Computed properties of La2CuPd5Ni4 (Cmmm)

This crystal was modelled from LaIr3Ni2 (P6/mmm) by replacing Ir by Pd, then replacing 16.7% of the Pd by Cu in an ordered pattern.

Structure relaxed by r2SCAN in the program VASP. Relaxed separately: PBEsol (VASP) and the machine-learned potential MACE-MPA-0.

Computing times, on virtual CPUs of a shared AMD EPYC server
Method | k-points | One run
r2SCAN (VASP) | 7×7×4 | 6.2 min on 16 CPUs
PBEsol (VASP) | 7×7×4 | 2.4 min on 12 CPUs
MACE-MPA-0 | n/a | under 1 s on 1 CPU
One run is the wall time to compute the 12-atom cell from scratch, at fixed geometry with those k-points, plus any analysis of its bands, orbitals and charges, which differs between methods.

A machine-learned potential finds that this structure, once disturbed, distorts and gains at least 6 meV per atom. The properties listed below are for a state with no moment on Ni. The density of states is a broadened average over interpolated bands, and can be 20% or more from the value at the Fermi level itself.

The crystal is orthorhombic, Cmmm (No. 65), with a = 5.374 Å, b = 8.962 Å, c = 8.172 Å. Its sites are Ni 8n (0, 0.342, 0.254); La 4k (0, 0, 0.249); Cu 2c (0, 1/2, 1/2); Pd 2b (0, 1/2, 0), 4f (1/4, 1/4, 1/2), 4e (1/4, 1/4, 0).

Method | Formation energy (eV/atom) | Volume per atom (Å³) | Bulk modulus (GPa) | Density of states within 0.4 eV of E_F (states/eV per atom)
r2SCAN | −0.415 | 16.40 | n/a | 0.91
PBEsol | −0.405 | 15.98 | n/a | 0.98
MACE-MPA-0 | −0.423 | 16.95 | 118 | n/a

It has no band gap in r2SCAN, and the states at the Fermi level are mainly Ni d and Pd d.

At 0 K, MACE-MPA-0 finds it unstable, with imaginary vibration at the zone centre (down to 42i cm⁻¹).